HfAl5 (Cmmm)

The starting structure is a calculated one from the Alexandria database (agm001194237).

The geometry is from r2SCAN (our DFT code, 500 eV cutoff) under symmetry constraints. Values from the hybrid HSE06 (our DFT code) and the machine-learned potential PET-OMat-S follow a separate relaxation.

Computing times, on virtual CPUs of a shared AMD EPYC server
Method | k-points | One run
r2SCAN (our DFT code) | 9×9×9 | 47 s on 1 CPU
r2SCAN (VASP) | 9×9×9 | not given
r2SCAN-L (VASP) | 9×9×9 | not given
TPSS (VASP) | 9×9×9 | not given
HSE06 (our DFT code) | 7×7×7 | 50 s on 2 CPUs
PET-OMat-S | n/a | under 1 s on 1 CPU
One run is the wall time to compute the 6-atom cell from scratch, at fixed geometry with those k-points, plus any analysis of its bands, orbitals and charges, which differs between methods.

HSE06 tends to make a metal's bands too wide and its moments too large, so a GGA is often nearer to measurement. The density of states is a broadened average over interpolated bands, and can be 20% or more from the value at the Fermi level itself.

data_HfAl5
_symmetry_space_group_name_H-M 'Cmmm'
_symmetry_Int_Tables_number 65
_cell_length_a 4.023
_cell_length_b 12.581
_cell_length_c 3.951
_cell_angle_alpha 90
_cell_angle_beta 90
_cell_angle_gamma 90
loop_
_atom_site_label
_atom_site_fract_x
_atom_site_fract_y
_atom_site_fract_z
Al1 0 0.5 0.5
Al2 0 0.3342 0
Al3 0 0.171 0.5
Hf1 0 0 0

Formation energy (eV/atom): r2SCAN gives −0.220, HSE06 gives −0.217, PET-OMat-S gives −0.214
Volume per atom (Å³): r2SCAN gives 16.66, HSE06 gives 16.91, PET-OMat-S gives 16.99
Density of states at E_F (states/eV per atom): r2SCAN gives 0.52, HSE06 gives 0.43
Highest phonon at Γ (cm⁻¹): r2SCAN gives 330, HSE06 gives 325, PET-OMat-S gives 302

It has no band gap in r2SCAN, and the states at the Fermi level are mainly Al p and Hf d. It has none in HSE06 either.

At 0 K, r2SCAN finds no imaginary vibration at the zone centre, though PBEsol in our DFT code finds it unstable against strain.